Relaxed structures: GaGe2SbTe5

In GaGe2SbTe5, one Sb atom in 4 was replaced by In, Sn or Pb. All runs used one cell of 36 atoms, in which the atoms and the lattice relaxed.

In substituting for Sb in GaGe2SbTe5 (P3m1), 1 in 4, relaxed in rVV10:
{"group": "P3m1", "cell": {"a": 8.536, "c": 17.031}, "sites": [["Ga", "1a", 0, 0, 0.6742], ["Ga", "3d", 0.002, 0.501, 0.6744], ["Ge", "1b", "1/3", "2/3", 0.8899], ["Ge", "1c", "2/3", "1/3", 0.0981], ["Ge", "3d", 0.1664, 0.3329, 0.1003], ["Ge", "3d", 0.3331, 0.1665, 0.8895], ["In", "1a", 0, 0, 0.3207], ["Sb", "3d", 0.0009, 0.5004, 0.3261], ["Te", "1a", 0, 0, 0.9955], ["Te", "1b", "1/3", "2/3", 0.2018], ["Te", "1b", "1/3", "2/3", 0.5938], ["Te", "1c", "2/3", "1/3", 0.4301], ["Te", "1c", "2/3", "1/3", 0.7921], ["Te", "3d", 0.1655, 0.3309, 0.4254], ["Te", "3d", 0.1669, 0.3339, 0.7916], ["Te", "3d", 0.3311, 0.1656, 0.2024], ["Te", "3d", 0.3343, 0.1672, 0.5946], ["Te", "3d", 0.5001, 0.0001, 0.9969]]}

Sn substituting for Sb in GaGe2SbTe5 (P3m1), 1 in 4, relaxed in rVV10:
{"group": "P3m1", "cell": {"a": 8.539, "c": 17.033}, "sites": [["Ga", "1a", 0, 0, 0.6766], ["Ga", "3d", 0.0006, 0.5003, 0.6752], ["Ge", "1b", "1/3", "2/3", 0.8911], ["Ge", "1c", "2/3", "1/3", 0.1022], ["Ge", "3d", 0.1661, 0.3323, 0.1002], ["Ge", "3d", 0.3342, 0.1671, 0.8896], ["Sb", "3d", 0.0023, 0.5011, 0.3276], ["Sn", "1a", 0, 0, 0.3234], ["Te", "1a", 0, 0, 0.9943], ["Te", "1b", "1/3", "2/3", 0.2017], ["Te", "1b", "1/3", "2/3", 0.5949], ["Te", "1c", "2/3", "1/3", 0.4301], ["Te", "1c", "2/3", "1/3", 0.7898], ["Te", "3d", 0.0018, 0.5009, 0.9933], ["Te", "3d", 0.1658, 0.3316, 0.79], ["Te", "3d", 0.1669, 0.3338, 0.4291], ["Te", "3d", 0.333, 0.1665, 0.5943], ["Te", "3d", 0.336, 0.168, 0.1992]]}

Pb substituting for Sb in GaGe2SbTe5 (P3m1), 1 in 4, relaxed in rVV10:
{"group": "P3m1", "cell": {"a": 8.555, "c": 17.043}, "sites": [["Ga", "1a", 0, 0, 0.6765], ["Ga", "3d", 0.5008, 0.0017, 0.6767], ["Ge", "1b", "1/3", "2/3", 0.8894], ["Ge", "1c", "2/3", "1/3", 0.0987], ["Ge", "3d", 0.1661, 0.3322, 0.1016], ["Ge", "3d", 0.3328, 0.1664, 0.8902], ["Pb", "1a", 0, 0, 0.3222], ["Sb", "3d", 0.0044, 0.5022, 0.3305], ["Te", "1a", 0, 0, 0.9927], ["Te", "1b", "1/3", "2/3", 0.2013], ["Te", "1b", "1/3", "2/3", 0.5981], ["Te", "1c", "2/3", "1/3", 0.431], ["Te", "1c", "2/3", "1/3", 0.7881], ["Te", "3d", 0.0028, 0.5014, 0.9905], ["Te", "3d", 0.1651, 0.3302, 0.789], ["Te", "3d", 0.1698, 0.3396, 0.432], ["Te", "3d", 0.3331, 0.1666, 0.5942], ["Te", "3d", 0.3397, 0.1699, 0.196]]}
